Relaxed structures: InAl2As3

Films of InAl2As3 with (100) faces were cut to different thicknesses. Each has the bulk's composition, and bare surfaces. Indices refer to the conventional cell of the ordered crystal (Pmn21). On the cubic axes of the simpler crystal in which Al and In aren't told apart, (100) is of the type {110}. The in-plane lattice was held at the bulk's, and all atoms relaxed.

InAl2As3 (Pmn21), relaxed in r2SCAN+D3(BJ)-ATM:
{"group": "Pmn2_1", "cell": {"a": 4.094, "b": 12.334, "c": 5.783}, "sites": [["Al", "2a", 0, 0.0787, 0.0029], ["Al", "2a", 0, 0.7605, 0.0003], ["As", "2a", 0, 0.2359, 0.2629], ["As", "2a", 0, 0.5935, 0.2245], ["As", "2a", 0, 0.9189, 0.2598], ["In", "2a", 0, 0.4094, 0.9995]]}

The (100) surface of InAl2As3 (Pmn21), 4.1 Å film, relaxed in HSE06:
12
Lattice="12.3765 0 0 0 5.8068 0 0 0 15.0522" pbc="T T F"
As 5.03 3.993 6.189
As 9.411 4.202 6.232
As 1.039 4.187 6.368
In 7.266 3.086 7.229
Al 11.379 3.187 7.239
Al 3.028 3.119 7.271
In 5.111 0.183 7.823
Al 9.348 0.216 7.782
Al 0.998 0.284 7.813
As 11.338 1.284 8.684
As 2.965 1.298 8.82
As 7.346 1.09 8.863

The (100) surface of InAl2As3 (Pmn21), 4.1 Å film, relaxed in PBEsol:
12
Lattice="12.3499 0 0 0 5.7917 0 0 0 15.0522" pbc="T T F"
As 5.021 3.976 6.184
As 9.389 4.181 6.216
As 1.038 4.171 6.349
Al 3.022 3.118 7.291
In 7.251 3.088 7.25
Al 11.354 3.186 7.256
In 5.099 0.192 7.802
Al 9.328 0.222 7.761
Al 0.996 0.29 7.796
As 11.312 1.275 8.703
As 2.96 1.285 8.837
As 7.329 1.08 8.869

The (100) surface of InAl2As3 (Pmn21), 4.1 Å film, relaxed in r2SCAN:
12
Lattice="12.376 0 0 0 5.803 0 0 0 15.0522" pbc="T T F"
As 5.029 3.986 6.187
As 9.409 4.201 6.24
As 1.038 4.187 6.378
In 7.264 3.083 7.234
Al 11.377 3.188 7.236
Al 3.028 3.117 7.266
In 5.112 0.182 7.818
Al 9.348 0.216 7.787
Al 0.999 0.286 7.816
As 11.338 1.285 8.674
As 2.967 1.299 8.812
As 7.347 1.084 8.865

The (100) surface of InAl2As3 (Pmn21), 4.1 Å film, relaxed in r2SCAN+D3(BJ)-ATM:
12
Lattice="12.3341 0 0 0 5.7826 0 0 0 15.0522" pbc="T T F"
As 5.013 3.97 6.178
As 9.377 4.188 6.232
As 1.035 4.175 6.368
In 7.239 3.07 7.234
Al 11.339 3.177 7.235
Al 3.018 3.105 7.264
In 5.095 0.178 7.818
Al 9.316 0.214 7.788
Al 0.996 0.286 7.817
As 11.299 1.283 8.684
As 2.957 1.296 8.821
As 7.321 1.079 8.874

The (100) surface of InAl2As3 (Pmn21), 6.2 Å film, relaxed in HSE06:
18
Lattice="12.3765 0 0 0 5.8068 0 0 0 17.1044" pbc="T T F"
As 5.015 4.275 6.144
As 9.44 4.434 6.31
As 1.027 4.406 6.357
In 7.25 3.071 6.783
Al 3.021 3.131 6.907
Al 11.404 3.167 6.95
As 7.316 1.11 8.552
As 2.977 1.317 8.552
As 11.364 1.294 8.552
In 5.078 5.491 8.552
Al 9.392 5.548 8.552
Al 0.995 5.601 8.552
Al 3.021 3.131 10.198
Al 11.404 3.167 10.155
In 7.25 3.071 10.321
As 1.027 4.406 10.748
As 9.44 4.434 10.794
As 5.015 4.275 10.96

The (100) surface of InAl2As3 (Pmn21), 6.2 Å film, relaxed in PBEsol:
18
Lattice="12.3499 0 0 0 5.7917 0 0 0 17.1044" pbc="T T F"
As 5.007 4.276 6.137
As 1.026 4.406 6.343
As 9.417 4.432 6.299
In 7.233 3.07 6.805
Al 3.017 3.13 6.924
Al 11.379 3.167 6.968
As 7.299 1.092 8.552
As 2.969 1.298 8.552
As 11.34 1.278 8.552
In 5.064 5.454 8.552
Al 9.376 5.51 8.552
Al 0.99 5.561 8.552
Al 11.379 3.167 10.136
Al 3.017 3.13 10.18
In 7.233 3.07 10.299
As 1.026 4.406 10.761
As 9.417 4.432 10.805
As 5.007 4.276 10.967

The (100) surface of InAl2As3 (Pmn21), 6.2 Å film, relaxed in r2SCAN:
18
Lattice="12.376 0 0 0 5.803 0 0 0 17.1044" pbc="T T F"
As 5.012 4.272 6.142
As 9.441 4.431 6.312
As 1.027 4.4 6.361
In 7.249 3.069 6.781
Al 3.02 3.127 6.899
Al 11.403 3.164 6.944
As 7.317 1.106 8.552
As 2.979 1.32 8.552
As 11.364 1.297 8.552
In 5.078 5.484 8.552
Al 9.393 5.547 8.552
Al 0.997 5.602 8.552
Al 3.02 3.127 10.205
Al 11.403 3.164 10.161
In 7.249 3.069 10.324
As 1.027 4.4 10.743
As 9.441 4.431 10.793
As 5.012 4.272 10.963

The (100) surface of InAl2As3 (Pmn21), 6.2 Å film, relaxed in r2SCAN+D3(BJ)-ATM:
18
Lattice="12.3341 0 0 0 5.7826 0 0 0 17.1044" pbc="T T F"
As 4.996 4.261 6.139
As 9.408 4.42 6.31
As 1.023 4.39 6.359
In 7.225 3.055 6.78
Al 3.01 3.115 6.898
Al 11.364 3.152 6.943
As 7.291 1.101 8.552
As 2.97 1.315 8.552
As 11.325 1.292 8.552
In 5.06 5.459 8.552
Al 9.362 5.524 8.552
Al 0.993 5.58 8.552
Al 3.01 3.115 10.206
Al 11.364 3.152 10.162
In 7.225 3.055 10.324
As 1.023 4.39 10.745
As 9.408 4.42 10.794
As 4.996 4.261 10.965

The (100) surface of InAl2As3 (Pmn21), 8.2 Å film, relaxed in HSE06:
24
Lattice="12.3765 0 0 0 5.8068 0 0 0 19.1566" pbc="T T F"
As 4.995 4.253 6.103
As 9.456 4.437 6.267
As 1.027 4.413 6.37
In 7.251 3.158 6.879
Al 3.018 3.187 7.032
Al 11.403 3.228 7.063
In 5.079 5.612 8.379
Al 9.386 5.655 8.402
Al 0.995 5.69 8.47
As 7.323 1.184 8.569
As 11.361 1.353 8.612
As 2.966 1.381 8.654
As 1.016 4.257 10.545
As 9.411 4.284 10.503
As 5.054 4.087 10.587
Al 11.382 2.787 10.687
In 7.297 2.709 10.778
Al 2.991 2.751 10.754
Al 0.974 0.324 12.093
Al 9.358 0.284 12.125
In 5.125 0.255 12.278
As 11.349 1.509 12.787
As 2.92 1.533 12.89
As 7.382 1.35 13.054

The (100) surface of InAl2As3 (Pmn21), 8.2 Å film, relaxed in PBEsol:
24
Lattice="12.3499 0 0 0 5.7917 0 0 0 19.1566" pbc="T T F"
As 4.985 4.254 6.102
As 9.435 4.427 6.254
As 1.026 4.41 6.357
In 7.232 3.165 6.909
Al 3.014 3.193 7.059
Al 11.379 3.23 7.09
In 5.066 5.589 8.385
Al 9.366 5.627 8.396
Al 0.993 5.662 8.468
As 7.306 1.172 8.574
As 11.336 1.339 8.62
As 2.958 1.369 8.664
As 1.014 4.235 10.537
As 9.392 4.265 10.492
As 5.044 4.068 10.582
Al 11.357 2.766 10.689
Al 2.983 2.732 10.761
In 7.284 2.693 10.772
Al 0.971 0.335 12.066
Al 9.336 0.297 12.097
In 5.118 0.269 12.247
As 11.324 1.514 12.8
As 2.915 1.532 12.902
As 7.365 1.358 13.055

The (100) surface of InAl2As3 (Pmn21), 8.2 Å film, relaxed in r2SCAN:
24
Lattice="12.376 0 0 0 5.803 0 0 0 19.1566" pbc="T T F"
As 4.992 4.252 6.101
As 9.456 4.435 6.273
As 1.027 4.408 6.378
In 7.248 3.156 6.876
Al 3.018 3.181 7.019
Al 11.401 3.222 7.05
In 5.078 5.606 8.381
Al 9.388 5.653 8.407
Al 0.995 5.69 8.473
As 7.324 1.179 8.566
As 2.965 1.384 8.647
As 11.361 1.356 8.606
As 9.411 4.285 10.51
As 5.052 4.081 10.59
As 1.015 4.258 10.551
Al 11.381 2.789 10.684
In 7.298 2.704 10.776
Al 2.988 2.751 10.75
Al 0.975 0.32 12.106
Al 9.358 0.28 12.138
In 5.128 0.255 12.281
As 11.349 1.506 12.779
As 2.92 1.534 12.884
As 7.384 1.351 13.056

The (100) surface of InAl2As3 (Pmn21), 8.2 Å film, relaxed in r2SCAN+D3(BJ)-ATM:
24
Lattice="12.3341 0 0 0 5.7826 0 0 0 19.1566" pbc="T T F"
As 4.976 4.239 6.099
As 9.423 4.423 6.272
As 1.024 4.397 6.376
In 7.224 3.144 6.882
Al 3.008 3.169 7.022
Al 11.362 3.21 7.053
In 5.06 5.584 8.38
Al 9.356 5.631 8.407
Al 0.991 5.668 8.473
As 7.299 1.174 8.573
As 11.322 1.351 8.61
As 2.954 1.378 8.651
As 1.012 4.243 10.546
As 9.38 4.27 10.506
As 5.036 4.066 10.584
Al 2.978 2.739 10.75
Al 11.343 2.777 10.684
In 7.274 2.693 10.777
Al 0.972 0.318 12.104
Al 9.326 0.278 12.135
In 5.11 0.253 12.275
As 11.31 1.506 12.78
As 2.911 1.532 12.885
As 7.358 1.348 13.058
